Monoclinic Sn2PbGeSi4O16 from first principles

This crystal was modelled from SnGeSi2O8 (Pm; itself made from SiO2 by substitution) by replacing 50% of the Ge by Pb in an ordered pattern.

We optimised the atoms and lattice with plane-wave r2SCAN in VASP, keeping the symmetry. We then ran the hybrid HSE06@PBE (GPAW) on the result.

Computing times, on virtual CPUs of a shared server
Method | k-points | One run
r2SCAN (VASP) | 4×4×4 | not given
r2SCAN (GPAW) | 4×4×4 | 31 min on 8 CPUs
rSCAN (VASP) | 4×4×4 | not given
HSE06@PBE (GPAW) | 3×3×3 | 28 min on 8 CPUs
One run is the wall time to compute the 24-atom cell from scratch, at fixed geometry with those k-points, plus any analysis of its bands, orbitals and charges, which differs between methods.

Spin-orbit coupling is left out of the properties listed below, though the crystal holds Pb.

The crystal is monoclinic, Cm (No. 8), with a = 8.772 Å, b = 5.882 Å, c = 10.053 Å, β = 115.6°. Its sites are O 2a (0.501, 0, 0.3307), 2a (0.993, 0, 0.3124), 4b (0.299, 0.275, 0.3782), 2a (0.223, 0, 0.1556), 2a (0.721, 0, 0.1425), 4b (0.449, 0.244, 0.1035), 2a (0.801, 0, 0.8768), 2a (0.304, 0, 0.8682), 4b (0.055, 0.243, 0.9313), 2a (0.475, 0, 0.6754), 2a (0.980, 0, 0.6448), 4b (0.194, 0.280, 0.5854); Si 4b (0.366, 0.252, 0.2352), 2a (0.008, 0, 0.0161), 2a (0.508, 0, 0.0170); Pb 2a (0.243, 0, 0.4821); Ge 2a (0.740, 0, 0.4786); Sn 4b (0.137, 0.249, 0.7664).

At 0 K, the machine-learned potential MACE-MPA-0 finds no imaginary vibration at the zone centre. Its r2SCAN energy of mixing from SnGeSi2O8 and SnPbSi2O8 in the Pm structure is +8 meV/atom.

Property | Method and value
Band gap (eV) | r2SCAN gives 2.23, HSE06@PBE gives 3.40
Formation energy (eV/atom) | r2SCAN gives −2.130
Volume per atom (Å³) | r2SCAN gives 9.75
Harmonic-mean electron mass (m_e) | r2SCAN gives 0.352

In r2SCAN the gap is direct in this ordered cell; the valence edge is mainly O p.